Crystal record: FeCoAl (P3m1)

The starting structure is a calculated one from the Alexandria database (agm005678641).

Method
Structure relaxed by PBEsol in the program VASP. Also run on that structure: r2SCAN (GPAW). Relaxed separately: the machine-learned potential PET-OMat-S.

Computing times, on virtual CPUs of a shared Intel Xeon server
Method | k-points | One run
PBEsol (VASP) | 11×11×8 | not given
r2SCAN (GPAW) | 11×11×8 | 8.9 min on 8 CPUs
TASK (VASP) | 11×11×8 | not given
RPA@PBEsol (VASP) | n/a | not given
PET-OMat-S | n/a | under 1 s on 1 CPU
PBEsol+DMFT (w2dynamics) | 14×14×10 | not given
One run is the wall time to compute the 6-atom cell from scratch, at fixed geometry with those k-points, plus any analysis of its bands, orbitals and charges, which differs between methods. The RPA's time for a cell covers about twenty starts of its program, on the primitive cell and several k-meshes, which count as one run. DMFT's k-points and times are for primitive cells, which can have fewer atoms, and one run covers its bands and all the iterations of its loop.

The anisotropy is the energy with the spins across an axis, as a mean over such directions, less that with them along it. Here that axis is the crystal's main axis of symmetry. It is the spin-orbit part alone, with no dipolar or shape energy, for a perfectly ordered crystal at 0 K, from the magnetic force theorem on a finer k-mesh than the one listed (in the first method, 19×19×13). In tests on 17 metals, PBEsol gave the measured sign for 16, but came within a factor of two for only 10. Bulk FeCoAl was computed with parallel spins. At its relaxed geometry under PBEsol, the lower of two antiparallel starts ends about 20 meV per magnetic atom higher, and no other order was tried.

Structure
The crystal is trigonal (P3m1). Its primitive cell in POSCAR format:
FeCoAl
1.0
3.9649 0 0
-1.9825 3.4337 0
0 0 4.8926
Al Fe Co
2 2 2
Direct
0.3333 0.6667 0.665
0.6667 0.3333 0.3278
0 0 0.0006
0.3333 0.6667 0.1563
0 0 0.4985
0.6667 0.3333 0.834

Properties
Formation energy (eV/atom): PBEsol gives −0.376, PET-OMat-S gives −0.362
Spin moment per atom (μB): PBEsol gives 0.73, r2SCAN gives 1.01
Volume per atom (Å³): PBEsol gives 11.10, PET-OMat-S gives 11.51
Magnetocrystalline anisotropy (positive for an easy axis), in meV/atom: PBEsol gives 0.030

It has no band gap in PBEsol, and the states at the Fermi level are mainly Fe d and Co d. Dynamical mean-field theory (PBEsol+DMFT in w2dynamics; U = 7.3 eV and J = 0.88 eV on Co d; U = 6.6 eV and J = 0.82 eV on Fe d) describes the paramagnet at 600 K. Such results depend on U and J. The paramagnet is a bad metal, in which d electrons of Fe scatter too strongly to form quasiparticles, so it has no mass enhancement. It has unscreened d moments of up to 2.4 μB.

Stability
At 0 K, PET-OMat-S finds no imaginary vibration in a supercell of 48 atoms. The RPA's numerical error is about 5 meV per atom in a crystal with a clear gap and 15 in one without (40 in a magnetic metal), or at times three times that, so it doesn't resolve smaller differences. Its formation energies count from magnetic elements whose own energies can be 0.1 to 0.2 eV per atom off. In RPA@PBEsol (VASP), at the PBEsol geometry and so with some strain energy, this crystal's formation energy from the elements is −0.274 eV/atom.